Relaxed structures: Zr2S2SeTe

One point defect at a time was put into a sheet of Zr2S2SeTe: S vacancy (site 1 of 2); S vacancy (site 2 of 2); Te-on-Se antisite. The perfect cell has 36 atoms. Its lattice was held, and the atoms relaxed.

A neutral S vacancy (site 1 of 2) in a sheet of Zr2S2SeTe, 36-atom cell, relaxed in PBE:
35
Lattice="-6.558 11.3425 0 -6.558 -11.3425 0 0 0 16.3197" pbc="T T F"
S -5.462 -1.889 6.389
S -5.462 5.67 6.389
S -5.559 -5.684 6.547
S -8.765 -3.722 6.503
S -5.371 1.89 6.463
S -8.765 7.503 6.503
S -5.559 9.465 6.547
S -8.66 -7.526 6.598
S -2.102 -0.036 6.598
S -8.706 0.059 6.558
S -8.706 3.722 6.558
Zr -3.345 -5.716 7.836
Zr -6.568 -3.676 7.839
Zr -3.369 -1.963 7.848
Zr -9.903 -1.845 7.836
Zr -6.427 -0.008 7.818
Zr -6.427 3.789 7.818
Zr -3.369 5.744 7.848
Zr -6.568 7.457 7.839
Zr -3.244 1.89 7.897
Zr -9.482 1.89 8.113
Zr -6.721 -7.236 8.164
Zr -6.721 11.017 8.164
Se -10.96 0.084 9.424
Se -10.96 3.697 9.424
Se -4.383 -3.794 9.489
Se -4.36 -0.016 9.499
Se -4.36 3.797 9.499
Se -4.383 7.575 9.489
Te -7.614 -9.452 9.82
Te -7.669 -1.86 9.781
Te -7.669 5.641 9.781
Te -7.773 -5.48 9.945
Te -1.215 -2.081 9.945
Te -7.444 1.89 9.917

A neutral S vacancy (site 2 of 2) in a sheet of Zr2S2SeTe, 36-atom cell, relaxed in PBE:
35
Lattice="-6.558 11.3425 0 -6.558 -11.3425 0 0 0 16.3197" pbc="T T F"
S -2.187 -3.784 6.422
S -2.187 3.784 6.422
S -5.421 -9.378 6.529
S -5.519 -5.595 6.464
S -2.119 0 6.491
S -5.519 5.595 6.464
S -5.421 9.378 6.529
S -8.807 -3.738 6.584
S -5.474 -1.796 6.565
S -5.474 1.796 6.565
S -8.807 3.738 6.584
Zr -6.609 -7.466 7.826
Zr -3.342 -5.569 7.836
Zr -3.194 -1.916 7.842
Zr -13.024 0 7.803
Zr -3.194 1.916 7.842
Zr -3.342 5.569 7.836
Zr -6.609 7.466 7.826
Zr -6.556 -3.722 7.867
Zr -6.556 3.722 7.867
Zr -10.052 -2.214 8.141
Zr -10.052 2.214 8.141
Zr -6.168 0 8.174
Se -10.841 0 9.415
Se -4.358 -3.759 9.492
Se -4.358 3.759 9.492
Se -4.472 -7.371 9.635
Se -4.145 0 9.647
Se -4.472 7.371 9.635
Te -7.623 -9.456 9.768
Te -7.676 -5.665 9.788
Te -7.685 -1.864 9.805
Te -7.685 1.864 9.805
Te -7.676 5.665 9.788
Te -7.623 9.456 9.768

A neutral Te-on-Se antisite in a sheet of Zr2S2SeTe, 36-atom cell, relaxed in PBE:
36
Lattice="-6.558 11.3425 0 -6.558 -11.3425 0 0 0 16.3197" pbc="T T F"
S -8.722 -7.566 6.542
S -5.48 -5.674 6.514
S -8.722 -3.791 6.546
S -5.484 -1.888 6.516
S -2.174 0 6.546
S -5.484 1.888 6.516
S -8.722 3.791 6.546
S -5.48 5.674 6.514
S -8.722 7.566 6.542
S -12.028 -1.872 6.554
S -8.749 0 6.582
S -12.028 1.872 6.554
Zr -6.531 -7.554 7.875
Zr -3.309 -5.663 7.87
Zr -6.528 -3.779 7.869
Zr -9.849 -1.923 7.878
Zr -3.306 -1.892 7.871
Zr -6.524 0 7.873
Zr -0.006 0 7.886
Zr -9.849 1.923 7.878
Zr -3.306 1.892 7.871
Zr -6.528 3.779 7.869
Zr -3.309 5.663 7.87
Zr -6.531 7.554 7.875
Se -4.368 -7.54 9.51
Se -4.362 -3.782 9.504
Se -4.362 0 9.504
Se -4.362 3.782 9.504
Se -4.368 7.54 9.51
Te -7.663 -5.67 9.813
Te -7.638 -1.9 9.82
Te -1.126 -1.909 9.821
Te -10.92 0 9.82
Te -7.638 1.9 9.82
Te -1.126 1.909 9.821
Te -7.663 5.67 9.813
